Relaxed structures: Mn3AgN

One point defect at a time was put into Mn3AgN: N vacancy; N-on-Ag antisite. The perfect cell has 30 atoms. Its lattice was held, and the atoms relaxed.

Mn3AgN (P-4m2), spin-polarized, relaxed in r2SCAN:
{"group": "P-4m2", "cell": {"a": 4.071, "c": 3.949}, "sites": [["Ag", "1a", 0, 0, 0], ["Mn", "1b", 0.5, 0.5, 0], ["Mn", "2g", 0, 0.5, 0.485], ["N", "1c", 0.5, 0.5, 0.5]]}

A neutral N vacancy in Mn3AgN (P-4m2), 30-atom cell, spin-polarized, relaxed in r2SCAN:
29
Lattice="-4.0707 -4.0707 0 0 0 -7.8986 8.1413 -4.0707 0" pbc="T T T"
Mn 2.028 -6.111 -7.895
Ag -0.013 -4.06 -7.896
Ag 4.084 -4.082 -7.896
Mn 2.042 -2.031 -7.895
Ag 0 0 -7.874
Mn -2.035 -2.035 -7.847
Mn 2.035 -4.071 -5.974
Mn 6.102 -4.106 -5.967
Mn -2.031 -4.036 -5.967
N 2.013 -6.085 -5.924
Mn 4.106 -6.103 -5.881
N 2.057 -2.057 -5.924
Mn -0.035 -2.038 -5.881
Mn 4.071 -2.035 -5.875
Mn 2.034 -6.104 -3.954
Ag -0.009 -4.055 -3.952
Ag 4.079 -4.086 -3.952
Mn -2.035 -2.035 -4.001
Mn 2.036 -2.037 -3.954
Ag 0 0 -3.974
N 2.04 -6.111 -1.975
Mn -2.046 -4.062 -2.034
Mn 2.035 -4.071 -2.029
Mn 6.117 -4.079 -2.034
N -2.035 -2.035 -1.975
N 2.031 -2.031 -1.975
Mn 4.078 -6.12 -1.914
Mn -0.008 -2.022 -1.914
Mn 4.071 -2.035 -1.92

A neutral N vacancy in Mn3AgN (P-4m2), 30-atom cell, spin-polarized, relaxed in PBEsol:
29
Lattice="-3.9055 -3.9055 0 0 0 -7.5704 7.8109 -3.9055 0" pbc="T T T"
Mn 1.956 -5.871 -7.562
Ag -0.001 -3.895 -7.566
Ag 3.907 -3.916 -7.566
Mn 1.949 -1.94 -7.562
Ag 0 0 -7.562
Mn -1.953 -1.953 -7.51
Mn 5.862 -3.986 -5.765
Mn 1.953 -3.905 -5.75
Mn -1.956 -3.825 -5.765
N 1.962 -5.868 -5.678
N 1.943 -1.943 -5.678
Mn 3.985 -5.863 -5.591
Mn 3.905 -1.953 -5.605
Mn -0.08 -1.948 -5.591
Mn 1.963 -5.864 -3.793
Ag -0.01 -3.903 -3.789
Ag 3.915 -3.908 -3.789
Mn -1.953 -1.953 -3.845
Mn 1.942 -1.947 -3.793
Ag 0 0 -3.794
Mn -1.957 -3.903 -1.965
Mn 1.953 -3.905 -1.971
Mn 5.862 -3.908 -1.965
N 1.949 -5.855 -1.893
N -1.953 -1.953 -1.893
N 1.956 -1.956 -1.893
Mn 3.908 -5.864 -1.82
Mn 3.905 -1.953 -1.815
Mn -0.002 -1.947 -1.82

A neutral N-on-Ag antisite in Mn3AgN (P-4m2), 30-atom cell, spin-polarized, relaxed in r2SCAN:
30
Lattice="-4.0707 -4.0707 0 0 0 -7.8986 8.1413 -4.0707 0" pbc="T T T"
N -2.556 -4.072 -7.865
Mn 1.941 -6.137 -7.795
Mn 5.971 -6.114 -7.8
Ag 0.006 -4.064 -7.819
Ag 3.971 -4.067 -7.811
Mn 1.86 -1.97 -7.81
Mn 7.776 -4.069 -7.729
Mn -2.183 -4.064 -5.932
Mn 1.92 -4.052 -5.898
N 5.951 -6.168 -5.823
Mn 3.928 -6.075 -5.796
N 1.92 -6.003 -5.842
N 1.912 -2.055 -5.834
Mn 3.98 -2.08 -5.811
Mn -0.182 -2.006 -5.768
Mn 1.903 -6.173 -3.917
Mn 5.939 -6.024 -3.915
Ag -0.144 -4.084 -3.876
Ag 8.028 -4.05 -3.868
Mn 1.91 -2.02 -3.882
Ag 3.914 -4.057 -3.848
Mn 1.872 -4.073 -1.966
N 1.902 -6.11 -1.903
Mn 3.922 -6.065 -1.868
N 5.959 -6.066 -1.92
Mn -2.19 -4.059 -1.93
Mn 6.006 -4.061 -1.937
N 1.909 -2.054 -1.921
Mn -0.152 -2.04 -1.904
Mn 3.942 -2.056 -1.832

A neutral N-on-Ag antisite in Mn3AgN (P-4m2), 30-atom cell, spin-polarized, relaxed in PBEsol:
30
Lattice="-3.9055 -3.9055 0 0 0 -7.5704 7.8109 -3.9055 0" pbc="T T T"
N -2.506 -3.908 -7.557
Mn 1.91 -5.883 -7.464
Mn 5.692 -5.924 -7.513
Ag 0.02 -3.896 -7.495
Mn 1.811 -1.843 -7.525
Ag 3.854 -3.894 -7.432
Mn 7.415 -3.909 -7.447
Mn -2.159 -3.882 -5.761
Mn 3.753 -5.918 -5.551
N 5.697 -5.866 -5.611
N 1.825 -5.806 -5.568
Mn 1.873 -3.896 -5.641
N 1.832 -1.958 -5.619
Mn -0.176 -1.912 -5.598
Mn 3.799 -1.933 -5.532
Mn 5.712 -5.883 -3.767
Mn 1.844 -5.867 -3.715
Ag -0.146 -3.88 -3.7
Ag 3.84 -3.91 -3.708
Ag 7.651 -3.917 -3.72
Mn 1.811 -1.914 -3.75
N 5.706 -5.823 -1.87
Mn 1.857 -3.884 -1.896
N 1.817 -1.976 -1.864
N 1.823 -5.837 -1.805
Mn -2.12 -3.904 -1.83
Mn 5.819 -3.906 -1.781
Mn 3.786 -1.972 -1.75
Mn 3.76 -5.878 -1.722
Mn -0.149 -1.896 -1.733
